Computed properties of Nb4W5Co (P4/mmm)

This crystal was derived from Nb4W5Mo (P4/mmm) by replacing Mo by Co.

VASP relaxed the cell in r2SCAN, with PBE PAW potentials (Co, Nb_sv, W_sv), a 450 eV cutoff, Gaussian smearing of 0.1 eV. That geometry also served for all-electron WC (FLEUR). A copy was also relaxed with PBEsol (VASP) and the machine-learned potential PET-OMat-S.

Computing times, on virtual CPUs of a shared Intel Xeon server
Method | k-points | One run
r2SCAN (VASP) | 10×10×2 | not given
PBEsol (VASP) | 10×10×2 | not given
WC (FLEUR) | 10×10×2 | 11 min on 8 CPUs
PET-OMat-S | n/a | under 1 s on 1 CPU
One run is the wall time to compute the 10-atom cell from scratch, at fixed geometry with those k-points, plus any analysis of its bands, orbitals and charges, which differs between methods.

r2SCAN tends to overstate a metal's moments. Optical values are for the mean permittivity over polarisations, from direct transitions, broadened by 0.1 eV or more, and lack excitons, local fields and phonons. They have a k-mesh of their own (14×14×4), which can leave them a few per cent off. Free electrons have Gaussian fillings of 0.2 eV here, and an assumed damping of 0.1 eV. In tests on known metals, the reflectance of orange or red light was typically 5 points off, but up to 30 in coloured ones such as copper and gold. In tests on known crystals, the index and extinction at 193 nm were typically 0.1 off, and at times 0.6. The spins were started parallel, and another order may lie lower.

The crystal is tetragonal (P4/mmm). Its primitive cell in extended XYZ format, in Å:
10
Lattice="3.2126 0 0 0 0 -3.2126 0 15.7212 0" pbc="T T T"
Nb 0 1.619 0
Nb 0 14.102 0
Nb 0 4.854 0
Nb 0 10.867 0
Co 0 7.861 0
W 1.606 0 -1.606
W 1.606 3.259 -1.606
W 1.606 12.462 -1.606
W 1.606 6.469 -1.606
W 1.606 9.253 -1.606

Property | Method and value
Formation energy (eV/atom) | r2SCAN gives 0.047, PBEsol gives 0.045, PET-OMat-S gives 0.076
Spin moment per atom (μB) | r2SCAN gives 0.20, PBEsol gives 0.13, WC gives 0.15
Volume per atom (Å³) | r2SCAN gives 16.23, PBEsol gives 15.82, PET-OMat-S gives 16.44
Reflectance at 589 nm (%) | r2SCAN gives 61.2, PBEsol gives 62.1
Refractive index at 589 nm | r2SCAN gives 2.95, PBEsol gives 3.06
Extinction coefficient at 193 nm | r2SCAN gives 3.21, PBEsol gives 3.10
Bulk modulus (GPa) | PET-OMat-S gives 232

It has no band gap in r2SCAN, and the states at the Fermi level are mainly W d and Nb d.

At 0 K, PET-OMat-S finds it unstable, with imaginary vibration in a supercell of 40 atoms (down to 90i cm⁻¹). In r2SCAN it is unstable against its elements.